Ba4In2Te3Se5 (P1)

Ba4In2Te3Se5 was built from Ba2InTe4 (P21/m) by replacing 62.5% of the Te by Se in an ordered pattern.

Structure relaxed by r2SCAN in the program VASP. Relaxed separately: PBEsol (GPAW) and the machine-learned potential PET-OMAD-S.

Computing times, on virtual CPUs of a shared Intel Xeon server
Method | k-points | One run
r2SCAN (VASP) | 4×5×4 | not given
r2SCAN (GPAW) | 4×5×4 | 13 min on 8 CPUs
PBEsol (GPAW) | 4×5×4 | 5.1 min on 8 CPUs
TASK (VASP) | 4×5×4 | not given
HSE06 (VASP) | 4×6×4 | not given
PET-OMAD-S | n/a | under 1 s on 1 CPU
One run is the wall time to compute the 14-atom cell from scratch, at fixed geometry with those k-points, plus any analysis of its bands, orbitals and charges, which differs between methods. HSE06 (VASP) takes its exact exchange from every second k-point along each axis.

A machine-learned potential finds that this structure, once disturbed, distorts and gains at least 16 meV per atom. The density of states is a broadened average over interpolated bands, and can be 20% or more from the value at the Fermi level itself.

Method | Formation energy (eV/atom) | Volume per atom (Å³) | Bulk modulus (GPa) | Density of states within 0.4 eV of E_F (states/eV per atom)
r2SCAN | −1.501 | 34.68 | n/a | 0.07
PBEsol | −1.248 | 33.00 | n/a | 0.07
PET-OMAD-S | −1.245 | 32.93 | 29 | n/a

It has no band gap in r2SCAN, and the states at the Fermi level are mainly Se p and Te p. It has none in HSE06 either.

At 0 K, PET-OMAD-S finds it unstable, with imaginary vibration in a supercell of 56 atoms (down to 102i cm⁻¹).

The crystal is triclinic (P1). Its primitive cell in fractional coordinates:
a, b, c = 8.062, 6.553, 9.659 Å; α, β, γ = 90.05°, 107.93°, 89.9°
In 0.7576 0.7546 0.8221
In 0.2378 0.2543 0.1839
Se 0.9232 0.753 0.0927
Se 0.0758 0.2524 0.9117
Se 0.077 0.2542 0.3757
Se 0.4934 0.0078 0.7455
Se 0.5026 0.5081 0.2561
Te 0.9232 0.7548 0.611
Te 0.5183 0.9754 0.2619
Te 0.4813 0.4706 0.739
Ba 0.2269 0.7532 0.4265
Ba 0.7758 0.2558 0.5652
Ba 0.2512 0.7517 0.9399
Ba 0.7557 0.2543 0.0688